Relaxed structures: MgZn2SSe2

Films of MgZn2SSe2 were cut with (010) or (100) faces. Each has the bulk's composition, and bare surfaces. Indices refer to the conventional cell of the ordered crystal (Imm2). On the tetragonal axes of the simpler crystal in which Mg and Zn aren't told apart, (010) is of the type {100} and (100) is of the type {100}. The in-plane lattice was held at the bulk's, and all atoms relaxed.

MgZn2SSe2 (Imm2), relaxed in r2SCAN+D3(BJ)-ATM:
{"group": "Imm2", "cell": {"a": 3.978, "b": 3.998, "c": 16.947}, "sites": [["Mg", "2a", 0, 0, 0.3272], ["S", "2b", 0, 0.5, 0.2446], ["Se", "2b", 0, 0.5, 0.5864], ["Se", "2b", 0, 0.5, 0.9199], ["Zn", "2a", 0, 0, 0.0028], ["Zn", "2a", 0, 0, 0.6692]]}

The (010) surface of MgZn2SSe2 (Imm2), 10.0 Å film, relaxed in HSE06:
30
Lattice="17.0818 0 0 0 4.0132 0 0 0 20.9894" pbc="T T F"
Se 10.054 0 6.302
Se 15.741 0 6.282
S 4.147 0 6.413
Zn 3.135 2.007 6.881
Zn 8.909 2.007 6.921
Mg 14.443 2.007 6.892
Mg 5.497 0 8.429
Zn 11.328 0 8.398
Zn 16.977 0 8.384
Se 1.342 2.007 8.499
Se 7.083 2.007 8.486
S 12.63 2.007 8.477
S 4.126 0 10.495
Se 9.963 0 10.495
Se 15.602 0 10.495
Zn 2.791 2.007 10.495
Zn 8.513 2.007 10.495
Mg 14.013 2.007 10.495
Se 1.342 2.007 12.49
Se 7.083 2.007 12.504
S 12.63 2.007 12.512
Mg 5.497 0 12.561
Zn 11.328 0 12.591
Zn 16.977 0 12.605
Zn 3.135 2.007 14.109
Zn 8.909 2.007 14.068
Mg 14.443 2.007 14.097
S 4.147 0 14.576
Se 10.054 0 14.688
Se 15.741 0 14.708

The (010) surface of MgZn2SSe2 (Imm2), 10.0 Å film, relaxed in PBEsol:
30
Lattice="16.9408 0 0 0 3.9741 0 0 0 20.9894" pbc="T T F"
Se 9.98 0 6.325
Se 15.66 0 6.294
S 4.091 0 6.418
Zn 3.109 1.987 6.94
Mg 14.351 1.987 6.947
Zn 8.86 1.987 6.983
Mg 5.436 0 8.438
Zn 11.217 0 8.416
Zn 16.833 0 8.404
Se 1.32 1.987 8.528
Se 7.035 1.987 8.509
S 12.496 1.987 8.485
S 4.065 0 10.495
Se 9.88 0 10.495
Se 15.482 0 10.495
Zn 2.762 1.987 10.495
Zn 8.448 1.987 10.495
Mg 13.876 1.987 10.495
Se 1.32 1.987 12.462
Se 7.035 1.987 12.481
S 12.496 1.987 12.505
Mg 5.436 0 12.552
Zn 11.217 0 12.574
Zn 16.833 0 12.585
Zn 3.109 1.987 14.05
Zn 8.86 1.987 14.006
Mg 14.351 1.987 14.042
S 4.091 0 14.571
Se 9.98 0 14.664
Se 15.66 0 14.695

The (010) surface of MgZn2SSe2 (Imm2), 10.0 Å film, relaxed in r2SCAN:
30
Lattice="17.015 0 0 0 3.9942 0 0 0 20.9894" pbc="T T F"
Se 10.017 0 6.32
Se 15.698 0 6.293
S 4.114 0 6.422
Zn 3.12 1.997 6.911
Mg 14.389 1.997 6.896
Zn 8.891 1.997 6.958
Mg 5.473 0 8.432
Zn 11.279 0 8.409
Zn 16.908 0 8.396
Se 1.331 1.997 8.513
Se 7.063 1.997 8.496
S 12.572 1.997 8.48
S 4.099 0 10.495
Se 9.925 0 10.495
Se 15.545 0 10.495
Zn 2.775 1.997 10.495
Zn 8.485 1.997 10.495
Mg 13.955 1.997 10.495
Se 1.331 1.997 12.477
Se 7.063 1.997 12.493
S 12.572 1.997 12.51
Mg 5.473 0 12.557
Zn 11.279 0 12.58
Zn 16.908 0 12.594
Zn 8.891 1.997 14.031
Zn 3.12 1.997 14.078
Mg 14.389 1.997 14.094
S 4.114 0 14.567
Se 10.017 0 14.67
Se 15.698 0 14.697

The (010) surface of MgZn2SSe2 (Imm2), 10.0 Å film, relaxed in r2SCAN+D3(BJ)-ATM:
30
Lattice="16.9453 0 0 0 3.9791 0 0 0 20.9894" pbc="T T F"
Se 9.982 0 6.324
Se 15.64 0 6.297
S 4.099 0 6.425
Zn 3.104 1.99 6.919
Mg 14.329 1.99 6.903
Zn 8.855 1.99 6.967
Mg 5.447 0 8.436
Zn 11.232 0 8.416
Zn 16.836 0 8.403
Se 1.324 1.99 8.522
Se 7.032 1.99 8.502
S 12.52 1.99 8.487
S 4.084 0 10.495
Se 9.884 0 10.495
Se 15.479 0 10.495
Zn 2.767 1.99 10.495
Zn 8.448 1.99 10.495
Mg 13.896 1.99 10.495
Se 1.324 1.99 12.468
Se 7.032 1.99 12.487
S 12.52 1.99 12.503
Mg 5.447 0 12.553
Zn 11.232 0 12.574
Zn 16.836 0 12.586
Zn 8.855 1.99 14.023
Zn 3.104 1.99 14.071
Mg 14.329 1.99 14.087
S 4.099 0 14.565
Se 9.982 0 14.666
Se 15.64 0 14.693

The (100) surface of MgZn2SSe2 (Imm2), 9.9 Å film, relaxed in HSE06:
30
Lattice="4.0327 0 0 0 17.0818 0 0 0 20.9409" pbc="T T F"
Se 0 7.163 6.225
Se 0 1.503 6.318
S 0 12.706 6.439
Mg 2.016 13.865 6.788
Zn 2.016 8.285 6.873
Zn 2.016 2.601 6.996
Mg 0 5.72 8.341
Zn 0 0.156 8.372
Zn 0 11.525 8.442
Se 2.016 15.801 8.412
S 2.016 4.317 8.517
Se 2.016 10.085 8.483
Se 0 1.53 10.47
Zn 2.016 2.98 10.47
Se 0 7.197 10.47
Zn 2.016 8.637 10.47
S 0 12.825 10.47
Mg 2.016 14.252 10.47
S 2.016 4.317 12.423
Se 2.016 10.085 12.458
Zn 0 11.525 12.499
Se 2.016 15.801 12.529
Zn 0 0.156 12.569
Mg 0 5.72 12.6
Zn 2.016 2.601 13.945
Zn 2.016 8.285 14.068
Mg 2.016 13.865 14.153
S 0 12.706 14.501
Se 0 1.503 14.623
Se 0 7.163 14.716

The (100) surface of MgZn2SSe2 (Imm2), 9.9 Å film, relaxed in PBEsol:
30
Lattice="3.9984 0 0 0 16.9408 0 0 0 20.9409" pbc="T T F"
Se 0 7.127 6.235
Se 0 1.485 6.345
S 0 12.552 6.456
Mg 1.999 13.732 6.841
Zn 1.999 8.214 6.935
Zn 1.999 2.556 7.061
Mg 0 5.686 8.348
Zn 0 0.176 8.394
Se 1.999 15.699 8.424
S 1.999 4.271 8.544
Se 1.999 10.011 8.511
Zn 0 11.431 8.465
Se 0 1.521 10.47
Zn 1.999 2.953 10.47
Se 0 7.156 10.47
Zn 1.999 8.572 10.47
S 0 12.705 10.47
Mg 1.999 14.147 10.47
S 1.999 4.271 12.397
Se 1.999 10.011 12.43
Zn 0 0.176 12.547
Zn 0 11.431 12.476
Se 1.999 15.699 12.517
Mg 0 5.686 12.593
Zn 1.999 2.556 13.88
Zn 1.999 8.214 14.006
Mg 1.999 13.732 14.1
S 0 12.552 14.485
Se 0 1.485 14.596
Se 0 7.127 14.706

The (100) surface of MgZn2SSe2 (Imm2), 9.9 Å film, relaxed in r2SCAN:
30
Lattice="4.0146 0 0 0 17.015 0 0 0 20.9409" pbc="T T F"
Se 0 7.151 6.237
Se 0 1.498 6.335
S 0 12.636 6.451
Mg 2.007 13.808 6.798
Zn 2.007 8.252 6.904
Zn 2.007 2.577 7.03
Mg 0 5.702 8.346
Zn 0 0.164 8.382
Se 2.007 15.75 8.414
S 2.007 4.292 8.53
Se 2.007 10.049 8.496
Zn 0 11.479 8.453
Se 0 1.523 10.47
Zn 2.007 2.964 10.47
Se 0 7.176 10.47
Zn 2.007 8.606 10.47
S 0 12.769 10.47
Mg 2.007 14.203 10.47
S 2.007 4.292 12.411
Se 2.007 10.049 12.445
Zn 0 11.479 12.488
Se 2.007 15.75 12.527
Zn 0 0.164 12.558
Mg 0 5.702 12.595
Zn 2.007 2.577 13.911
Zn 2.007 8.252 14.037
Mg 2.007 13.808 14.143
S 0 12.636 14.49
Se 0 1.498 14.606
Se 0 7.151 14.704

The (100) surface of MgZn2SSe2 (Imm2), 9.9 Å film, relaxed in r2SCAN+D3(BJ)-ATM:
30
Lattice="3.9977 0 0 0 16.9453 0 0 0 20.9409" pbc="T T F"
Se 0 7.117 6.24
Se 0 1.488 6.338
S 0 12.577 6.453
Mg 1.999 13.753 6.804
Zn 1.999 8.22 6.913
Zn 1.999 2.568 7.038
Zn 0 0.166 8.389
Mg 0 5.681 8.35
Se 1.999 15.685 8.422
S 1.999 4.277 8.537
Se 1.999 10.008 8.504
Zn 0 11.435 8.46
Se 0 1.518 10.47
Zn 1.999 2.954 10.47
Se 0 7.144 10.47
Zn 1.999 8.569 10.47
S 0 12.718 10.47
Mg 1.999 14.146 10.47
S 1.999 4.277 12.404
Se 1.999 10.008 12.437
Zn 0 11.435 12.481
Se 1.999 15.685 12.519
Zn 0 0.166 12.552
Mg 0 5.681 12.591
Zn 1.999 2.568 13.903
Zn 1.999 8.22 14.028
Mg 1.999 13.753 14.137
S 0 12.577 14.488
Se 0 1.488 14.603
Se 0 7.117 14.701
